Relaxed structures: Mg2Pb

In Mg2Pb, a fraction x of the Pb atoms was replaced by Si. Every composition used one cell of 12 atoms with 4 of these sites, and the atoms and the lattice relaxed.

Mg2Pb (Fm-3m), relaxed in LDA (GPAW):
{"group": "Fm-3m", "cell": {"a": 6.735}, "sites": [["Mg", "8c", 0.25, 0.25, 0.25], ["Pb", "4a", 0, 0, 0]]}

Mg2Pb (Fm-3m), relaxed in LAK (VASP):
{"group": "Fm-3m", "cell": {"a": 6.968}, "sites": [["Mg", "8c", 0.25, 0.25, 0.25], ["Pb", "4a", 0, 0, 0]]}

Mg8Pb3Si (Pm-3m), relaxed in LDA (CP2K):
{"group": "Pm-3m", "cell": {"a": 6.665}, "sites": [["Mg", "8g", 0.2443, 0.2443, 0.2443], ["Pb", "3c", 0, 0.5, 0.5], ["Si", "1a", 0, 0, 0]]}

Mg4PbSi (P4/mmm), relaxed in PBEsol (VASP):
{"group": "P4/mmm", "cell": {"a": 4.628, "c": 6.622}, "sites": [["Mg", "4i", 0, 0.5, 0.2366], ["Pb", "1d", 0.5, 0.5, 0.5], ["Si", "1a", 0, 0, 0]]}

Mg4PbSi (P4/mmm), relaxed in LDA (GPAW):
{"group": "P4/mmm", "cell": {"a": 4.576, "c": 6.541}, "sites": [["Mg", "4i", 0, 0.5, 0.237], ["Pb", "1d", 0.5, 0.5, 0.5], ["Si", "1a", 0, 0, 0]]}

Mg4PbSi (P4/mmm), relaxed in LAK (VASP):
{"group": "P4/mmm", "cell": {"a": 4.654, "c": 6.696}, "sites": [["Mg", "4i", 0, 0.5, 0.2339], ["Pb", "1d", 0.5, 0.5, 0.5], ["Si", "1a", 0, 0, 0]]}

Mg8PbSi3 (Pm-3m), relaxed in LDA (CP2K):
{"group": "Pm-3m", "cell": {"a": 6.421}, "sites": [["Mg", "8g", 0.2443, 0.2443, 0.2443], ["Pb", "1b", 0.5, 0.5, 0.5], ["Si", "3d", 0, 0, 0.5]]}
